Crystal record: AgZnSH (R-3m)

AgZnSH was modelled from NaZnSeH (R-3m) by replacing Se by S, then replacing Na by Ag.

How was it computed?
r2SCAN: meta-GGA DFT (our DFT code), gave the structure
HSE06: hybrid DFT (VASP), relaxed for itself
PBEsol: plane-wave DFT (our DFT code), relaxed for itself

Computing times, on virtual CPUs of a shared AMD EPYC server
Method | k-points | One run
r2SCAN (our DFT code) | 8×8×8 | 49 s on 1 CPU
PBEsol (our DFT code) | 8×8×8 | 32 s on 1 CPU
MS0 (VASP) | 8×8×8 | not given
r2SCAN+D3(BJ)-ATM+SOC (our DFT code) | 8×8×8 | 77 s on 1 CPU
HSE06 (VASP) | 4×4×4 | not given
One run is the wall time to compute the 8-atom cell from scratch, at fixed geometry with those k-points, plus any analysis of its bands, orbitals and charges, which differs between methods. Semilocal runs correct the energies, forces and stresses of HSE06 (VASP) for a coarse k-mesh, and a single run's time leaves them out.

A machine-learned potential finds that this structure, once disturbed, distorts and gains at least 126 meV per atom. The formation energy's elemental references include the S8 molecule. The HSE06 k-mesh is coarse, which can put its gap about 0.05 eV off.

What does the calculation predict?
Property | r2SCAN | HSE06 | PBEsol
Band gap (eV) | 1.97 | 2.67 | 1.25
Formation energy (eV/atom) | −0.183 | −0.167 | −0.088
Volume per atom (Å³) | 15.47 | 15.88 | 14.75
Bulk modulus (GPa) | n/a | n/a | 66
Harmonic-mean electron mass (m_e) | 0.600 | 0.773 | 0.563
Harmonic-mean hole mass (m_e) | 0.55 | 0.53 | 0.50

In r2SCAN the gap is indirect; the valence edge is mainly S p. The hybrid ωB97X in the program VASP has no result, as its cell changes shape by over a third as it relaxes.

What is known of its stability?
At 0 K, r2SCAN finds it unstable, with imaginary vibration at the zone centre (down to 74i cm⁻¹).

Where are the atoms?
{"space_group": "R-3m (No. 166, hexagonal axes)", "abc_angstrom": [3.651, 3.651, 32.162], "angles": [90, 90, 120], "sites": [["H", "6c", 0, 0, 0.1922], ["Ag", "3a", 0, 0, 0], ["Ag", "3b", 0, 0, 0.5], ["Zn", "6c", 0, 0, 0.2436], ["S", "6c", 0, 0, 0.3915]]}

Zn has 1 H at 1.65 and 3 S at 2.34 Å.